Relaxed structures: AgAl5

One point defect at a time was put into AgAl5: Al vacancy (site 2 of 10); Al interstitial; B interstitial. The perfect cell has 48 atoms. Its lattice was held, and the atoms relaxed.

AgAl5 (P3m1), relaxed in r2SCAN:
{"group": "P3m1", "cell": {"a": 2.853, "c": 27.544}, "sites": [["Ag", "1a", 0, 0, 0.8338], ["Ag", "1c", "2/3", "1/3", 0.0832], ["Al", "1a", 0, 0, 0.0002], ["Al", "1a", 0, 0, 0.1662], ["Al", "1a", 0, 0, 0.3336], ["Al", "1a", 0, 0, 0.4998], ["Al", "1a", 0, 0, 0.6664], ["Al", "1b", "1/3", "2/3", 0.2501], ["Al", "1b", "1/3", "2/3", 0.5828], ["Al", "1b", "1/3", "2/3", 0.9177], ["Al", "1c", "2/3", "1/3", 0.4167], ["Al", "1c", "2/3", "1/3", 0.7496]]}

AgAl5 (P3m1), relaxed in PBEsol:
{"group": "P3m1", "cell": {"a": 2.86, "c": 27.56}, "sites": [["Ag", "1a", 0, 0, 0.8347], ["Ag", "1c", "2/3", "1/3", 0.0824], ["Al", "1a", 0, 0, 0.0005], ["Al", "1a", 0, 0, 0.1642], ["Al", "1a", 0, 0, 0.3327], ["Al", "1a", 0, 0, 0.5], ["Al", "1a", 0, 0, 0.6678], ["Al", "1b", "1/3", "2/3", 0.2486], ["Al", "1b", "1/3", "2/3", 0.5835], ["Al", "1b", "1/3", "2/3", 0.9175], ["Al", "1c", "2/3", "1/3", 0.4163], ["Al", "1c", "2/3", "1/3", 0.7517]]}

A neutral Al vacancy (site 2 of 10) in AgAl5 (P3m1), 48-atom cell, relaxed in r2SCAN:
{"group": "P3m1", "cell": {"a": 5.707, "c": 27.544}, "sites": [["Ag", "1b", "1/3", "2/3", 0.1609], ["Ag", "1c", "2/3", "1/3", 0.9234], ["Ag", "3d", 0.1669, 0.3338, 0.9186], ["Ag", "3d", 0.3316, 0.1658, 0.1636], ["Al", "1a", 0, 0, 0.4155], ["Al", "1a", 0, 0, 0.7522], ["Al", "1b", "1/3", "2/3", 0.002], ["Al", "1b", "1/3", "2/3", 0.3303], ["Al", "1b", "1/3", "2/3", 0.4994], ["Al", "1b", "1/3", "2/3", 0.6675], ["Al", "1b", "1/3", "2/3", 0.8355], ["Al", "1c", "2/3", "1/3", 0.2479], ["Al", "1c", "2/3", "1/3", 0.5834], ["Al", "3d", 0.1661, 0.3323, 0.5835], ["Al", "3d", 0.1671, 0.3342, 0.2468], ["Al", "3d", 0.325, 0.1625, 0.0033], ["Al", "3d", 0.3318, 0.1659, 0.3309], ["Al", "3d", 0.3327, 0.1664, 0.6675], ["Al", "3d", 0.3329, 0.1664, 0.4993], ["Al", "3d", 0.3351, 0.1675, 0.8365], ["Al", "3d", 0.5001, 0.0002, 0.7519], ["Al", "3d", 0.5001, 0.0003, 0.4152], ["Al", "3d", 0.5025, 0.005, 0.0825]]}

A neutral Al vacancy (site 2 of 10) in AgAl5 (P3m1), 48-atom cell, relaxed in PBEsol:
{"group": "P3m1", "cell": {"a": 5.72, "c": 27.56}, "sites": [["Ag", "1b", "1/3", "2/3", 0.1598], ["Ag", "1c", "2/3", "1/3", 0.9248], ["Ag", "3d", 0.1669, 0.3337, 0.9199], ["Ag", "3d", 0.3312, 0.1656, 0.162], ["Al", "1a", 0, 0, 0.4145], ["Al", "1a", 0, 0, 0.7542], ["Al", "1b", "1/3", "2/3", 0.0016], ["Al", "1b", "1/3", "2/3", 0.3283], ["Al", "1b", "1/3", "2/3", 0.4992], ["Al", "1b", "1/3", "2/3", 0.6687], ["Al", "1b", "1/3", "2/3", 0.838], ["Al", "1c", "2/3", "1/3", 0.2449], ["Al", "1c", "2/3", "1/3", 0.5839], ["Al", "3d", 0.1661, 0.3322, 0.584], ["Al", "3d", 0.1671, 0.3341, 0.2442], ["Al", "3d", 0.3239, 0.1619, 0.0035], ["Al", "3d", 0.332, 0.166, 0.3289], ["Al", "3d", 0.3327, 0.1663, 0.6687], ["Al", "3d", 0.3328, 0.1664, 0.4992], ["Al", "3d", 0.3353, 0.1677, 0.839], ["Al", "3d", 0.5001, 0.0001, 0.4143], ["Al", "3d", 0.5002, 0.0004, 0.7539], ["Al", "3d", 0.5021, 0.0042, 0.0823]]}

A neutral Al interstitial in AgAl5 (P3m1), 48-atom cell, relaxed in r2SCAN (doubtful: the cell, or its vacuum, may be too small for this result):
49
Lattice="5.7065 0 0 -2.8533 4.942 0 0 0 27.5437" pbc="T T T"
Al -0.188 1.639 1.758
Al 2.852 1.634 1.782
Al -1.518 3.998 1.765
Al 1.329 4.134 1.947
Ag 1.306 0.79 3.535
Ag -0.105 3.252 4.159
Ag 2.743 3.314 4.153
Al -0.267 0.864 5.379
Ag 2.908 0.838 5.546
Al -0.086 3.119 7.107
Al 2.79 3.091 7.112
Al 1.291 0.572 7.508
Al 4.241 0.526 7.614
Al 1.348 2.371 9.496
Al 4.201 2.361 9.515
Al -0.102 4.757 9.652
Al 2.797 4.757 9.678
Al -0.08 1.532 11.757
Al 2.771 1.531 11.758
Al -1.505 3.971 11.822
Al 1.344 3.979 11.809
Al 1.344 2.352 13.973
Al 4.2 2.352 13.98
Al -0.084 4.842 13.976
Al 2.773 4.844 13.971
Al 1.342 0.73 16.184
Al 4.201 0.728 16.186
Al -0.081 3.201 16.182
Al 2.771 3.205 16.18
Al 1.344 2.391 18.376
Al 4.197 2.391 18.375
Al -0.085 4.869 18.372
Al 2.771 4.869 18.379
Al -0.083 1.579 20.567
Al 2.767 1.581 20.565
Al -1.511 4.052 20.563
Al 1.34 4.051 20.565
Al 1.342 2.409 22.772
Al 4.192 2.412 22.763
Al -0.091 4.887 22.768
Al 2.77 4.885 22.766
Ag 4.192 0.774 24.934
Ag 1.337 0.78 24.971
Ag -0.085 3.248 24.96
Ag 2.762 3.25 24.957
Al 4.186 2.42 27.083
Al -0.085 4.904 27.146
Al 2.756 4.902 27.143
Al 1.336 2.437 27.185

A neutral Al interstitial in AgAl5 (P3m1), 48-atom cell, relaxed in PBEsol (doubtful: the cell, or its vacuum, may be too small for this result):
49
Lattice="5.7196 0 0 -2.8598 4.9533 0 0 0 27.56" pbc="T T T"
Al -0.148 1.626 1.779
Al 2.904 1.605 1.811
Al -1.46 3.966 1.776
Al 1.401 4.132 2.007
Ag 1.328 0.739 3.53
Ag -0.018 3.228 4.149
Ag 2.845 3.218 4.154
Al -0.394 0.796 5.252
Ag 2.836 0.743 5.582
Al -0.15 3.139 6.976
Al 2.734 3.067 6.982
Al 1.188 0.578 7.473
Al 4.232 0.521 7.596
Al 1.307 2.439 9.426
Al 4.163 2.418 9.449
Al -0.156 4.817 9.627
Al 2.763 4.811 9.68
Al -0.113 1.585 11.734
Al 2.745 1.582 11.732
Al -1.536 4.016 11.817
Al 1.306 4.025 11.798
Al 1.326 2.39 13.973
Al 4.188 2.387 13.981
Al -0.106 4.891 13.973
Al 2.754 4.892 13.969
Al 1.336 0.753 16.203
Al 4.2 0.752 16.207
Al -0.091 3.234 16.2
Al 2.768 3.237 16.198
Al 1.348 2.411 18.411
Al 4.207 2.411 18.411
Al -0.084 4.895 18.409
Al 2.777 4.895 18.416
Al -0.07 1.586 20.615
Al 2.787 1.587 20.614
Al -1.5 4.066 20.611
Al 1.357 4.064 20.615
Al 1.372 2.405 22.836
Al 4.228 2.41 22.826
Al -0.065 4.889 22.832
Al 2.805 4.887 22.829
Ag 1.378 0.764 25.018
Ag 4.239 0.757 24.975
Ag -0.049 3.237 25.005
Ag 2.804 3.24 25.002
Al 4.237 2.398 27.105
Al 1.384 2.423 27.216
Al -0.039 4.892 27.171
Al 2.807 4.889 27.172

A neutral B interstitial in AgAl5 (P3m1), 48-atom cell, relaxed in r2SCAN:
{"group": "P3m1", "cell": {"a": 5.707, "c": 27.544}, "sites": [["Ag", "1a", 0, 0, 0.9166], ["Ag", "1c", "2/3", "1/3", 0.1649], ["Ag", "3d", 0, 0.5, 0.9163], ["Ag", "3d", 0.1666, 0.3333, 0.1642], ["Al", "1a", 0, 0, 0.2467], ["Al", "1a", 0, 0, 0.5854], ["Al", "1b", "1/3", "2/3", 0.0809], ["Al", "1b", "1/3", "2/3", 0.4207], ["Al", "1b", "1/3", "2/3", 0.7504], ["Al", "1c", "2/3", "1/3", 0.3307], ["Al", "1c", "2/3", "1/3", 0.5042], ["Al", "1c", "2/3", "1/3", 0.6678], ["Al", "1c", "2/3", "1/3", 0.8337], ["Al", "1c", "2/3", "1/3", 0.9987], ["Al", "3d", 0.0017, 0.5009, 0.5859], ["Al", "3d", 0.166, 0.3319, 0.5026], ["Al", "3d", 0.1663, 0.3325, 0.6678], ["Al", "3d", 0.1663, 0.3327, 0.834], ["Al", "3d", 0.1664, 0.3327, 0.9988], ["Al", "3d", 0.1759, 0.3517, 0.3301], ["Al", "3d", 0.3328, 0.1664, 0.7506], ["Al", "3d", 0.3338, 0.1669, 0.081], ["Al", "3d", 0.3457, 0.1728, 0.4203], ["Al", "3d", 0.5008, 0.0017, 0.2484], ["B", "1a", 0, 0, 0.3734]]}

A neutral B interstitial in AgAl5 (P3m1), 48-atom cell, relaxed in PBEsol:
{"group": "P3m1", "cell": {"a": 5.72, "c": 27.56}, "sites": [["Ag", "1a", 0, 0, 0.9175], ["Ag", "1c", "2/3", "1/3", 0.1638], ["Ag", "3d", 0, 0.5, 0.917], ["Ag", "3d", 0.1666, 0.3332, 0.1633], ["Al", "1a", 0, 0, 0.245], ["Al", "1a", 0, 0, 0.5858], ["Al", "1b", "1/3", "2/3", 0.0812], ["Al", "1b", "1/3", "2/3", 0.4198], ["Al", "1b", "1/3", "2/3", 0.7519], ["Al", "1c", "2/3", "1/3", 0.3292], ["Al", "1c", "2/3", "1/3", 0.5043], ["Al", "1c", "2/3", "1/3", 0.6689], ["Al", "1c", "2/3", "1/3", 0.8355], ["Al", "1c", "2/3", "1/3", 0.9983], ["Al", "3d", 0.0018, 0.5009, 0.5865], ["Al", "3d", 0.166, 0.3319, 0.5023], ["Al", "3d", 0.1661, 0.3321, 0.6689], ["Al", "3d", 0.1663, 0.3326, 0.8358], ["Al", "3d", 0.1664, 0.3328, 0.9985], ["Al", "3d", 0.1757, 0.3514, 0.3285], ["Al", "3d", 0.3328, 0.1664, 0.7521], ["Al", "3d", 0.3339, 0.1669, 0.0811], ["Al", "3d", 0.3461, 0.173, 0.4198], ["Al", "3d", 0.5007, 0.0013, 0.2463], ["B", "1a", 0, 0, 0.3726]]}
